Relaxed structures: GaB2P2Sb

In GaB2P2Sb, one P atom in 8 (next to 3 B and 1 Ga) was replaced by Si, Ge or As. All runs used one cell of 24 atoms, in which the atoms and the lattice relaxed.

GaB2P2Sb (P3m1), relaxed in GAM (VASP):
{"group": "P3m1", "cell": {"a": 3.6, "c": 8.921}, "sites": [["B", "1b", "1/3", "2/3", 0.6696], ["B", "1c", "2/3", "1/3", 0.3246], ["Ga", "1a", 0, 0, 0.0011], ["P", "1a", 0, 0, 0.7349], ["P", "1c", "2/3", "1/3", 0.1065], ["Sb", "1b", "1/3", "2/3", 0.4133]]}

Si substituting for P (next to 3 B and 1 Ga) in GaB2P2Sb (P3m1), 1 in 8, relaxed in r2SCAN (VASP):
{"group": "P3m1", "cell": {"a": 7.162, "c": 8.981}, "sites": [["B", "1b", "1/3", "2/3", 0.6729], ["B", "1c", "2/3", "1/3", 0.3157], ["B", "3d", 0.167, 0.334, 0.3226], ["B", "3d", 0.3358, 0.1679, 0.6729], ["Ga", "1a", 0, 0, 0.995], ["Ga", "3d", 0.0023, 0.5011, 0.9973], ["P", "1c", "2/3", "1/3", 0.1027], ["P", "3d", 0.1659, 0.3317, 0.1088], ["P", "3d", 0.502, 0.0039, 0.7355], ["Sb", "1b", "1/3", "2/3", 0.4182], ["Sb", "3d", 0.3362, 0.1681, 0.4171], ["Si", "1a", 0, 0, 0.7328]]}

Si substituting for P (next to 3 B and 1 Ga) in GaB2P2Sb (P3m1), 1 in 8, relaxed in PBEsol (VASP):
{"group": "P3m1", "cell": {"a": 7.126, "c": 8.961}, "sites": [["B", "1b", "1/3", "2/3", 0.6733], ["B", "1c", "2/3", "1/3", 0.3157], ["B", "3d", 0.167, 0.334, 0.3234], ["B", "3d", 0.3371, 0.1685, 0.6731], ["Ga", "1a", 0, 0, 0.9936], ["Ga", "3d", 0.0028, 0.5014, 0.9965], ["P", "1c", "2/3", "1/3", 0.1028], ["P", "3d", 0.1656, 0.3312, 0.1096], ["P", "3d", 0.502, 0.0039, 0.7345], ["Sb", "1b", "1/3", "2/3", 0.419], ["Sb", "3d", 0.3365, 0.1682, 0.4177], ["Si", "1a", 0, 0, 0.731]]}

Si substituting for P (next to 3 B and 1 Ga) in GaB2P2Sb (P3m1), 1 in 8, relaxed in GAM (VASP):
{"group": "P3m1", "cell": {"a": 7.167, "c": 8.995}, "sites": [["B", "1b", "1/3", "2/3", 0.6712], ["B", "1c", "2/3", "1/3", 0.3182], ["B", "3d", 0.1669, 0.3339, 0.3246], ["B", "3d", 0.3379, 0.1689, 0.671], ["Ga", "1a", 0, 0, 0.9942], ["Ga", "3d", 0.0021, 0.501, 0.9981], ["P", "1c", "2/3", "1/3", 0.1057], ["P", "3d", 0.1657, 0.3314, 0.1112], ["P", "3d", 0.5022, 0.0044, 0.7329], ["Sb", "1b", "1/3", "2/3", 0.4176], ["Sb", "3d", 0.3362, 0.1681, 0.4171], ["Si", "1a", 0, 0, 0.7292]]}

Ge substituting for P (next to 3 B and 1 Ga) in GaB2P2Sb (P3m1), 1 in 8, relaxed in r2SCAN (VASP):
{"group": "P3m1", "cell": {"a": 7.179, "c": 8.989}, "sites": [["B", "1b", "1/3", "2/3", 0.6724], ["B", "1c", "2/3", "1/3", 0.3142], ["B", "3d", 0.1672, 0.3345, 0.3233], ["B", "3d", 0.3419, 0.1709, 0.6717], ["Ga", "1a", 0, 0, 0.9988], ["Ga", "3d", 0.0022, 0.5011, 0.9973], ["Ge", "1a", 0, 0, 0.7334], ["P", "1c", "2/3", "1/3", 0.1017], ["P", "3d", 0.1663, 0.3327, 0.1094], ["P", "3d", 0.5027, 0.0054, 0.7353], ["Sb", "1b", "1/3", "2/3", 0.4186], ["Sb", "3d", 0.3371, 0.1686, 0.4166]]}

Ge substituting for P (next to 3 B and 1 Ga) in GaB2P2Sb (P3m1), 1 in 8, relaxed in PBEsol (VASP):
{"group": "P3m1", "cell": {"a": 7.142, "c": 8.969}, "sites": [["B", "1b", "1/3", "2/3", 0.673], ["B", "1c", "2/3", "1/3", 0.3142], ["B", "3d", 0.1672, 0.3344, 0.3241], ["B", "3d", 0.3426, 0.1713, 0.6718], ["Ga", "1a", 0, 0, 0.9974], ["Ga", "3d", 0.0027, 0.5014, 0.9965], ["Ge", "1a", 0, 0, 0.7315], ["P", "1c", "2/3", "1/3", 0.1017], ["P", "3d", 0.1662, 0.3323, 0.1103], ["P", "3d", 0.5026, 0.0051, 0.7343], ["Sb", "1b", "1/3", "2/3", 0.4194], ["Sb", "3d", 0.3374, 0.1687, 0.4172]]}

Ge substituting for P (next to 3 B and 1 Ga) in GaB2P2Sb (P3m1), 1 in 8, relaxed in GAM (VASP):
{"group": "P3m1", "cell": {"a": 7.193, "c": 9.015}, "sites": [["B", "1b", "1/3", "2/3", 0.6705], ["B", "1c", "2/3", "1/3", 0.3161], ["B", "3d", 0.1673, 0.3346, 0.3255], ["B", "3d", 0.3454, 0.1727, 0.669], ["Ga", "1a", 0, 0, 0.0007], ["Ga", "3d", 0.0019, 0.501, 0.998], ["Ge", "1a", 0, 0, 0.7303], ["P", "1c", "2/3", "1/3", 0.1042], ["P", "3d", 0.1665, 0.3331, 0.1122], ["P", "3d", 0.5032, 0.0063, 0.7324], ["Sb", "1b", "1/3", "2/3", 0.4182], ["Sb", "3d", 0.3375, 0.1688, 0.4162]]}

As substituting for P (next to 3 B and 1 Ga) in GaB2P2Sb (P3m1), 1 in 8, relaxed in r2SCAN (VASP):
{"group": "P3m1", "cell": {"a": 7.231, "c": 8.926}, "sites": [["As", "1a", 0, 0, 0.7381], ["B", "1b", "1/3", "2/3", 0.67], ["B", "1c", "2/3", "1/3", 0.3193], ["B", "3d", 0.1671, 0.3342, 0.3244], ["B", "3d", 0.3443, 0.1722, 0.6691], ["Ga", "1a", 0, 0, 0.009], ["Ga", "3d", 0.0001, 0.5, 0.0009], ["P", "1c", "2/3", "1/3", 0.1014], ["P", "3d", 0.1675, 0.3351, 0.1055], ["P", "3d", 0.5014, 0.0029, 0.7369], ["Sb", "1b", "1/3", "2/3", 0.4146], ["Sb", "3d", 0.3353, 0.1677, 0.4124]]}

As substituting for P (next to 3 B and 1 Ga) in GaB2P2Sb (P3m1), 1 in 8, relaxed in PBEsol (VASP):
{"group": "P3m1", "cell": {"a": 7.2, "c": 8.9}, "sites": [["As", "1a", 0, 0, 0.7373], ["B", "1b", "1/3", "2/3", 0.6707], ["B", "1c", "2/3", "1/3", 0.3193], ["B", "3d", 0.1671, 0.3343, 0.3248], ["B", "3d", 0.3445, 0.1722, 0.6694], ["Ga", "1a", 0, 0, 0.0088], ["Ga", "3d", 0.0002, 0.5001, 0.0001], ["P", "1c", "2/3", "1/3", 0.1014], ["P", "3d", 0.1677, 0.3353, 0.106], ["P", "3d", 0.5013, 0.0026, 0.7359], ["Sb", "1b", "1/3", "2/3", 0.4154], ["Sb", "3d", 0.3354, 0.1677, 0.4128]]}

As substituting for P (next to 3 B and 1 Ga) in GaB2P2Sb (P3m1), 1 in 8, relaxed in GAM (VASP):
{"group": "P3m1", "cell": {"a": 7.234, "c": 8.957}, "sites": [["As", "1a", 0, 0, 0.7361], ["B", "1b", "1/3", "2/3", 0.6686], ["B", "1c", "2/3", "1/3", 0.3205], ["B", "3d", 0.1672, 0.3344, 0.326], ["B", "3d", 0.3452, 0.1726, 0.6674], ["Ga", "1a", 0, 0, 0.0111], ["Ga", "3d", 0.5, 0, 0.0007], ["P", "1c", "2/3", "1/3", 0.1037], ["P", "3d", 0.1678, 0.3356, 0.1084], ["P", "3d", 0.5016, 0.0032, 0.734], ["Sb", "1b", "1/3", "2/3", 0.4145], ["Sb", "3d", 0.3356, 0.1678, 0.412]]}
